Computed properties of InB7N8 (P-6m2)

This crystal was built from AlB7N8 (P-6m2; itself made from BN by substitution) by replacing Al by In.

How was it computed?
VASP relaxed the cell in PBE+D3(BJ), with PBE PAW potentials (B, N, In_d), a 520 eV cutoff, Gaussian smearing of 0.1 eV.

Computing times, on virtual CPUs of a shared server
Method | k-points | One run
PBE+D3(BJ) (VASP) | 14×14×1 | 3.7 min on 1 CPU
r2SCAN+rVV10 (VASP) | 14×14×1 | 22 min on 2 CPUs
One run is the wall time to compute the 16-atom cell from scratch, at fixed geometry with those k-points, plus any analysis of its bands, orbitals and charges, which differs between methods.

A machine-learned potential finds that this structure, once disturbed, distorts and gains at least 1148 meV per atom. The density of states is a broadened average over interpolated bands, and can be 20% or more from the value at the Fermi level itself. The orbitals' densities at the program's own Fermi level add up to more than the PBE+D3(BJ) density of states. Two such values in three are over 10% too low, and some by half.

Where are the atoms?
The crystal is hexagonal (P-6m2). Its primitive cell in extended XYZ format, in Å:
16
Lattice="2.7506 0 0 -1.3753 2.382 0 0 0 26.2875" pbc="T T T"
B 0 0 0
B 0 0 22.871
B 0 0 6.784
B 0 0 3.416
B 0 0 9.921
B 0 0 19.503
B 0 0 16.366
N 1.375 0.794 22.871
N 0 1.588 0
N 1.375 0.794 3.416
N 0 1.588 6.784
N 1.375 0.794 9.949
N 0 1.588 13.144
N 1.375 0.794 16.338
N 0 1.588 19.503
In 0 0 13.144

What does the calculation predict?
Formation energy (eV/atom): PBE+D3(BJ) gives 0.129
Volume per atom (Å³): PBE+D3(BJ) gives 10.76
Density of states within 0.4 eV of E_F (states/eV per atom): PBE+D3(BJ) gives 0.06

It has no band gap in PBE+D3(BJ), and the states at the Fermi level are mainly B p and N p. The tight-binding model GFN1-xTB has no result, as it failed a test of convergence.

What is known of its stability?
In PBE+D3(BJ) it is unstable against its elements.